Relaxed structures: Sr2Cu3O5

In Sr2Cu3O5, a fraction x of the O atoms was replaced by S. Every composition used one cell of 10 atoms with 5 of these sites, and the atoms and the lattice relaxed.

Sr2Cu3O5 (Immm), unstable to distortion according to a learned potential, relaxed in r2SCAN (VASP):
{"group": "Immm", "cell": {"a": 3.427, "b": 3.918, "c": 18.51}, "sites": [["Cu", "2a", 0, 0, 0], ["Cu", "4i", 0, 0, 0.2124], ["O", "2d", 0, 0.5, 0], ["O", "4i", 0, 0, 0.1039], ["O", "4j", 0, 0.5, 0.2189], ["Sr", "4i", 0, 0, 0.3938]]}

Sr2Cu3O5 (Immm), unstable to distortion according to a learned potential, relaxed in LDA (SIESTA):
{"group": "Immm", "cell": {"a": 3.334, "b": 3.906, "c": 18.123}, "sites": [["Cu", "2a", 0, 0, 0], ["Cu", "4i", 0, 0, 0.2133], ["O", "2d", 0, 0.5, 0], ["O", "4i", 0, 0, 0.1045], ["O", "4j", 0, 0.5, 0.2198], ["Sr", "4i", 0, 0, 0.3936]]}

Sr2Cu3S2O3 (Imm2), unstable to distortion according to a learned potential, relaxed in PBEsol (VASP):
{"group": "Imm2", "cell": {"a": 3.705, "b": 4.332, "c": 19.03}, "sites": [["Cu", "2a", 0, 0, 0.0004], ["Cu", "2a", 0, 0, 0.2084], ["Cu", "2a", 0, 0, 0.7964], ["O", "2a", 0, 0, 0.103], ["O", "2a", 0, 0, 0.898], ["O", "2b", 0, 0.5, 0.7817], ["S", "2b", 0, 0.5, 0.2336], ["S", "2b", 0, 0.5, 0.9937], ["Sr", "2a", 0, 0, 0.3766], ["Sr", "2a", 0, 0, 0.6083]]}

Sr2Cu3S2O3 (Imm2), unstable to distortion according to a learned potential, relaxed in LDA (SIESTA):
{"group": "Imm2", "cell": {"a": 3.62, "b": 4.301, "c": 18.931}, "sites": [["Cu", "2a", 0, 0, 0.0012], ["Cu", "2a", 0, 0, 0.2093], ["Cu", "2a", 0, 0, 0.7973], ["O", "2a", 0, 0, 0.1036], ["O", "2a", 0, 0, 0.8982], ["O", "2b", 0, 0.5, 0.7806], ["S", "2b", 0, 0.5, 0.2328], ["S", "2b", 0, 0.5, 0.9927], ["Sr", "2a", 0, 0, 0.3757], ["Sr", "2a", 0, 0, 0.6085]]}

Sr2Cu3S3O2 (Imm2), unstable to distortion according to a learned potential, relaxed in PBEsol (VASP):
{"group": "Imm2", "cell": {"a": 3.685, "b": 4.503, "c": 20.455}, "sites": [["Cu", "2a", 0, 0, 0.237], ["Cu", "2a", 0, 0, 0.7823], ["Cu", "2a", 0, 0, 0.9989], ["O", "2b", 0, 0.5, 0.7708], ["O", "2b", 0, 0.5, 0.9973], ["S", "2a", 0, 0, 0.106], ["S", "2a", 0, 0, 0.8912], ["S", "2b", 0, 0.5, 0.222], ["Sr", "2a", 0, 0, 0.4072], ["Sr", "2a", 0, 0, 0.5873]]}

Sr2Cu3S3O2 (Imm2), unstable to distortion according to a learned potential, relaxed in LDA (SIESTA):
{"group": "Imm2", "cell": {"a": 3.587, "b": 4.514, "c": 19.881}, "sites": [["Cu", "2a", 0, 0, 0.0008], ["Cu", "2a", 0, 0, 0.2369], ["Cu", "2a", 0, 0, 0.7819], ["O", "2b", 0, 0.5, 0.7819], ["O", "2b", 0, 0.5, 0.996], ["S", "2a", 0, 0, 0.1112], ["S", "2a", 0, 0, 0.892], ["S", "2b", 0, 0.5, 0.2172], ["Sr", "2a", 0, 0, 0.3981], ["Sr", "2a", 0, 0, 0.5839]]}

Sr2Cu3S4O (Imm2), unstable to distortion according to a learned potential, relaxed in PBEsol (VASP):
{"group": "Imm2", "cell": {"a": 3.797, "b": 4.606, "c": 20.6}, "sites": [["Cu", "2a", 0, 0, 0.0022], ["Cu", "2a", 0, 0, 0.2271], ["Cu", "2a", 0, 0, 0.7844], ["O", "2b", 0, 0.5, 0.7762], ["S", "2a", 0, 0, 0.1114], ["S", "2a", 0, 0, 0.8932], ["S", "2b", 0, 0.5, 0.2306], ["S", "2b", 0, 0.5, 0.9936], ["Sr", "2a", 0, 0, 0.3752], ["Sr", "2a", 0, 0, 0.6061]]}

Sr2Cu3S4O (Imm2), unstable to distortion according to a learned potential, relaxed in LDA (SIESTA):
{"group": "Imm2", "cell": {"a": 3.713, "b": 4.583, "c": 20.479}, "sites": [["Cu", "2a", 0, 0, 0.0026], ["Cu", "2a", 0, 0, 0.2278], ["Cu", "2a", 0, 0, 0.7844], ["O", "2b", 0, 0.5, 0.78], ["S", "2a", 0, 0, 0.1122], ["S", "2a", 0, 0, 0.8931], ["S", "2b", 0, 0.5, 0.2271], ["S", "2b", 0, 0.5, 0.9932], ["Sr", "2a", 0, 0, 0.3731], ["Sr", "2a", 0, 0, 0.6067]]}

Sr2Cu3S5 (Immm), relaxed in PBEsol (VASP):
{"group": "Immm", "cell": {"a": 3.939, "b": 4.704, "c": 21.223}, "sites": [["Cu", "2a", 0, 0, 0], ["Cu", "4i", 0, 0, 0.2152], ["S", "2d", 0, 0.5, 0], ["S", "4i", 0, 0, 0.1056], ["S", "4j", 0, 0.5, 0.2306], ["Sr", "4i", 0, 0, 0.3929]]}

Sr2Cu3S5 (Immm), relaxed in LDA (SIESTA):
{"group": "Immm", "cell": {"a": 3.863, "b": 4.686, "c": 21.047}, "sites": [["Cu", "2a", 0, 0, 0], ["Cu", "4i", 0, 0, 0.2153], ["S", "2d", 0, 0.5, 0], ["S", "4i", 0, 0, 0.1062], ["S", "4j", 0, 0.5, 0.2273], ["Sr", "4i", 0, 0, 0.3916]]}
